Relaxed structures: BaPtZnIn

A uniaxial stress strained BaPtZnIn along [0001]. Positive strain is tensile. Indices refer to the conventional cell of the ordered crystal (R3m). The atoms and the rest of the lattice relaxed, so that the only stress is the imposed one.

BaPtZnIn (R3m), relaxed in LDA (VASP):
{"group": "R3m", "cell": {"a": 4.434, "c": 17.6}, "sites": [["Ba", "3a", 0, 0, 0.0002], ["In", "3a", 0, 0, 0.8059], ["Pt", "3a", 0, 0, 0.2019], ["Zn", "3a", 0, 0, 0.5378]]}

BaPtZnIn (R3m), relaxed in HSE06 (our DFT code):
{"group": "R3m", "cell": {"a": 4.557, "c": 17.977}, "sites": [["Ba", "3a", 0, 0, 0.9982], ["In", "3a", 0, 0, 0.1911], ["Pt", "3a", 0, 0, 0.8006], ["Zn", "3a", 0, 0, 0.4643]]}

BaPtZnIn (R3m), relaxed in HSE12s+SOC (our DFT code):
{"group": "R3m", "cell": {"a": 4.563, "c": 17.933}, "sites": [["Ba", "3a", 0, 0, 0.0026], ["In", "3a", 0, 0, 0.81], ["Pt", "3a", 0, 0, 0.1981], ["Zn", "3a", 0, 0, 0.5351]]}

BaPtZnIn (R3m), -0.75% uniaxial strain along [0001], relaxed in r2SCAN (our DFT code):
{"group": "R3m", "cell": {"a": 4.514, "c": 18.05}, "sites": [["Ba", "3a", 0, 0, 0.9992], ["In", "3a", 0, 0, 0.1923], ["Pt", "3a", 0, 0, 0.7989], ["Zn", "3a", 0, 0, 0.4638]]}

BaPtZnIn (R3m), -0.75% uniaxial strain along [0001], relaxed in PBEsol (our DFT code):
{"group": "R3m", "cell": {"a": 4.484, "c": 17.684}, "sites": [["Ba", "3a", 0, 0, 0.9993], ["In", "3a", 0, 0, 0.1935], ["Pt", "3a", 0, 0, 0.7989], ["Zn", "3a", 0, 0, 0.4624]]}

BaPtZnIn (R3m), -0.75% uniaxial strain along [0001], relaxed in LDA (VASP):
{"group": "R3m", "cell": {"a": 4.442, "c": 17.467}, "sites": [["Ba", "3a", 0, 0, 0.9993], ["In", "3a", 0, 0, 0.1942], ["Pt", "3a", 0, 0, 0.7985], ["Zn", "3a", 0, 0, 0.4622]]}

BaPtZnIn (R3m), -0.75% uniaxial strain along [0001], relaxed in r2SCAN+SOC (our DFT code):
{"group": "R3m", "cell": {"a": 4.51, "c": 18.037}, "sites": [["Ba", "3a", 0, 0, 0.0009], ["In", "3a", 0, 0, 0.8078], ["Pt", "3a", 0, 0, 0.2006], ["Zn", "3a", 0, 0, 0.5365]]}

BaPtZnIn (R3m), -0.75% uniaxial strain along [0001], relaxed in HSE06 (our DFT code):
{"group": "R3m", "cell": {"a": 4.568, "c": 17.826}, "sites": [["Ba", "3a", 0, 0, 0.9976], ["In", "3a", 0, 0, 0.1911], ["Pt", "3a", 0, 0, 0.8011], ["Zn", "3a", 0, 0, 0.4644]]}

BaPtZnIn (R3m), -0.75% uniaxial strain along [0001], relaxed in HSE12s+SOC (our DFT code):
{"group": "R3m", "cell": {"a": 4.571, "c": 17.791}, "sites": [["Ba", "3a", 0, 0, 0.0031], ["In", "3a", 0, 0, 0.8099], ["Pt", "3a", 0, 0, 0.1978], ["Zn", "3a", 0, 0, 0.5349]]}

BaPtZnIn (R3m), +0.75% uniaxial strain along [0001], relaxed in r2SCAN (our DFT code):
{"group": "R3m", "cell": {"a": 4.5, "c": 18.323}, "sites": [["Ba", "3a", 0, 0, 0.0001], ["In", "3a", 0, 0, 0.1921], ["Pt", "3a", 0, 0, 0.7984], ["Zn", "3a", 0, 0, 0.4635]]}

BaPtZnIn (R3m), +0.75% uniaxial strain along [0001], relaxed in PBEsol (our DFT code):
{"group": "R3m", "cell": {"a": 4.47, "c": 17.952}, "sites": [["Ba", "3a", 0, 0, 0.0004], ["In", "3a", 0, 0, 0.1934], ["Pt", "3a", 0, 0, 0.7982], ["Zn", "3a", 0, 0, 0.4622]]}

BaPtZnIn (R3m), +0.75% uniaxial strain along [0001], relaxed in LDA (VASP):
{"group": "R3m", "cell": {"a": 4.426, "c": 17.731}, "sites": [["Ba", "3a", 0, 0, 0.0003], ["In", "3a", 0, 0, 0.194], ["Pt", "3a", 0, 0, 0.7977], ["Zn", "3a", 0, 0, 0.4622]]}

BaPtZnIn (R3m), +0.75% uniaxial strain along [0001], relaxed in r2SCAN+SOC (our DFT code):
{"group": "R3m", "cell": {"a": 4.496, "c": 18.309}, "sites": [["Ba", "3a", 0, 0, 0.9999], ["In", "3a", 0, 0, 0.8079], ["Pt", "3a", 0, 0, 0.2012], ["Zn", "3a", 0, 0, 0.5368]]}

BaPtZnIn (R3m), +0.75% uniaxial strain along [0001], relaxed in HSE06 (our DFT code):
{"group": "R3m", "cell": {"a": 4.551, "c": 18.095}, "sites": [["Ba", "3a", 0, 0, 0.0014], ["In", "3a", 0, 0, 0.8088], ["Pt", "3a", 0, 0, 0.1998], ["Zn", "3a", 0, 0, 0.5358]]}

BaPtZnIn (R3m), +0.75% uniaxial strain along [0001], relaxed in HSE12s+SOC (our DFT code):
{"group": "R3m", "cell": {"a": 4.557, "c": 18.06}, "sites": [["Ba", "3a", 0, 0, 0.0022], ["In", "3a", 0, 0, 0.8099], ["Pt", "3a", 0, 0, 0.1984], ["Zn", "3a", 0, 0, 0.5353]]}

BaPtZnIn (R3m), +1.5% uniaxial strain along [0001], relaxed in r2SCAN (our DFT code):
{"group": "R3m", "cell": {"a": 4.494, "c": 18.459}, "sites": [["Ba", "3a", 0, 0, 0.9994], ["In", "3a", 0, 0, 0.808], ["Pt", "3a", 0, 0, 0.2019], ["Zn", "3a", 0, 0, 0.5366]]}

BaPtZnIn (R3m), +1.5% uniaxial strain along [0001], relaxed in PBEsol (our DFT code):
{"group": "R3m", "cell": {"a": 4.462, "c": 18.085}, "sites": [["Ba", "3a", 0, 0, 0.0009], ["In", "3a", 0, 0, 0.1933], ["Pt", "3a", 0, 0, 0.7978], ["Zn", "3a", 0, 0, 0.4621]]}

BaPtZnIn (R3m), +1.5% uniaxial strain along [0001], relaxed in LDA (VASP):
{"group": "R3m", "cell": {"a": 4.419, "c": 17.863}, "sites": [["Ba", "3a", 0, 0, 0.9992], ["In", "3a", 0, 0, 0.8061], ["Pt", "3a", 0, 0, 0.2027], ["Zn", "3a", 0, 0, 0.5379]]}

BaPtZnIn (R3m), +1.5% uniaxial strain along [0001], relaxed in r2SCAN+SOC (our DFT code):
{"group": "R3m", "cell": {"a": 4.49, "c": 18.446}, "sites": [["Ba", "3a", 0, 0, 0.0006], ["In", "3a", 0, 0, 0.192], ["Pt", "3a", 0, 0, 0.7985], ["Zn", "3a", 0, 0, 0.463]]}

BaPtZnIn (R3m), +1.5% uniaxial strain along [0001], relaxed in HSE06 (our DFT code):
{"group": "R3m", "cell": {"a": 4.543, "c": 18.23}, "sites": [["Ba", "3a", 0, 0, 0.9991], ["In", "3a", 0, 0, 0.1912], ["Pt", "3a", 0, 0, 0.7998], ["Zn", "3a", 0, 0, 0.4641]]}

BaPtZnIn (R3m), +1.5% uniaxial strain along [0001], relaxed in HSE12s+SOC (our DFT code):
{"group": "R3m", "cell": {"a": 4.549, "c": 18.195}, "sites": [["Ba", "3a", 0, 0, 0.0017], ["In", "3a", 0, 0, 0.8099], ["Pt", "3a", 0, 0, 0.1988], ["Zn", "3a", 0, 0, 0.5354]]}

BaPtZnIn (R3m), +1.5% uniaxial strain along [0001], other dimensions held, relaxed in r2SCAN (our DFT code):
{"group": "R3m", "cell": {"a": 4.507, "c": 18.459}, "sites": [["Ba", "3a", 0, 0, 0.0005], ["In", "3a", 0, 0, 0.1918], ["Pt", "3a", 0, 0, 0.7984], ["Zn", "3a", 0, 0, 0.4635]]}

BaPtZnIn (R3m), +1.5% uniaxial strain along [0001], other dimensions held, relaxed in PBEsol (our DFT code):
{"group": "R3m", "cell": {"a": 4.477, "c": 18.085}, "sites": [["Ba", "3a", 0, 0, 0.0007], ["In", "3a", 0, 0, 0.1931], ["Pt", "3a", 0, 0, 0.7981], ["Zn", "3a", 0, 0, 0.4622]]}

BaPtZnIn (R3m), +1.5% uniaxial strain along [0001], other dimensions held, relaxed in LDA (VASP):
{"group": "R3m", "cell": {"a": 4.434, "c": 17.863}, "sites": [["Ba", "3a", 0, 0, 0.0007], ["In", "3a", 0, 0, 0.1936], ["Pt", "3a", 0, 0, 0.7977], ["Zn", "3a", 0, 0, 0.4622]]}

BaPtZnIn (R3m), +1.5% uniaxial strain along [0001], other dimensions held, relaxed in r2SCAN+SOC (our DFT code):
{"group": "R3m", "cell": {"a": 4.503, "c": 18.446}, "sites": [["Ba", "3a", 0, 0, 0.0005], ["In", "3a", 0, 0, 0.1918], ["Pt", "3a", 0, 0, 0.7988], ["Zn", "3a", 0, 0, 0.4632]]}

BaPtZnIn (R3m), +1.5% uniaxial strain along [0001], other dimensions held, relaxed in HSE06 (our DFT code):
{"group": "R3m", "cell": {"a": 4.56, "c": 18.23}, "sites": [["Ba", "3a", 0, 0, 0.0011], ["In", "3a", 0, 0, 0.8092], ["Pt", "3a", 0, 0, 0.1998], ["Zn", "3a", 0, 0, 0.5357]]}

BaPtZnIn (R3m), +1.5% uniaxial strain along [0001], other dimensions held, relaxed in HSE12s+SOC (our DFT code):
{"group": "R3m", "cell": {"a": 4.564, "c": 18.195}, "sites": [["Ba", "3a", 0, 0, 0.0019], ["In", "3a", 0, 0, 0.8103], ["Pt", "3a", 0, 0, 0.1984], ["Zn", "3a", 0, 0, 0.5352]]}
